Computed properties of Zr3TiBi2Sb2 (P3m1)

Zr3TiBi2Sb2 was built from Hf3TiBi2P2 (P3m1) by replacing Hf by Zr, then replacing P by Sb.

r2SCAN: meta-GGA DFT (our DFT code), gave the structure
HSE06: hybrid DFT (our DFT code), relaxed for itself
PBEsol: plane-wave DFT (our DFT code), relaxed for itself
PET-OMat-S: machine-learned potential, relaxed for itself

Computing times, on virtual CPUs of a shared AMD EPYC server
Method | k-points | One run
r2SCAN (our DFT code) | 10×10×3 | 70 s on 1 CPU
PBEsol (our DFT code) | 10×10×3 | 41 s on 1 CPU
r2SCAN+SOC (our DFT code) | 10×10×3 | 1.8 min on 2 CPUs
r2SCAN-L (VASP) | 10×10×3 | not given
HSE06 (our DFT code) | 8×8×3 | 2.4 min on 6 CPUs
PET-OMat-S | n/a | under 1 s on 1 CPU
PBEsol+DMFT (w2dynamics) | 10×10×2 | not given
One run is the wall time to compute the 8-atom cell from scratch, at fixed geometry with those k-points, plus any analysis of its bands, orbitals and charges, which differs between methods. DMFT's k-points and times are for primitive cells, which can have fewer atoms, and one run covers its bands and all the iterations of its loop.

HSE06 tends to make a metal's bands too wide and its moments too large, so a GGA is often nearer to measurement. The density of states is a broadened average over interpolated bands, and can be 20% or more from the value at the Fermi level itself.

The crystal is trigonal (P3m1). Its primitive cell in extended XYZ format, in Å:
8
Lattice="4.1257 0 0 -2.0628 3.5729 0 0 0 13.5384" pbc="T T T"
Sb 2.063 1.191 5.57
Sb 2.063 1.191 12.138
Ti 0 2.382 10.769
Zr 0 0 0.217
Zr 0 0 3.982
Zr 0 2.382 7.158
Bi 0 0 9.049
Bi 0 2.382 2.096

At 0 K, r2SCAN finds no imaginary vibration at the zone centre, though PET-OMat-S finds a vibration that is very soft or unstable.

Property | Method and value
Formation energy (eV/atom) | r2SCAN gives −0.561, HSE06 gives −0.559, PBEsol gives −0.502, PET-OMat-S gives −0.398
Volume per atom (Å³) | r2SCAN gives 24.95, HSE06 gives 24.45, PBEsol gives 24.13, PET-OMat-S gives 25.28
Bulk modulus (GPa) | HSE06 gives 97, PBEsol gives 95, PET-OMat-S gives 81
Density of states at E_F (states/eV per atom) | r2SCAN gives 0.43, HSE06 gives 0.32, PBEsol gives 0.41
Shear modulus (GPa) | HSE06 gives 47, PBEsol gives 45, PET-OMat-S gives 35
Debye temperature from elasticity (K) | HSE06 gives 273, PBEsol gives 265, PET-OMat-S gives 236

It has no band gap in r2SCAN, and the states at the Fermi level are mainly Zr d and Ti d. It has none in HSE06 either. Dynamical mean-field theory (PBEsol+DMFT in w2dynamics; U = 3.7 eV and J = 0.57 eV on Ti d; a static U of 2 eV on Sb p) describes the paramagnet at 600 K. Such results depend on U and J, and some true Mott insulators stay metals. The paramagnet is a Fermi liquid. It has a mass enhancement of 1.1 and no large unscreened d moment.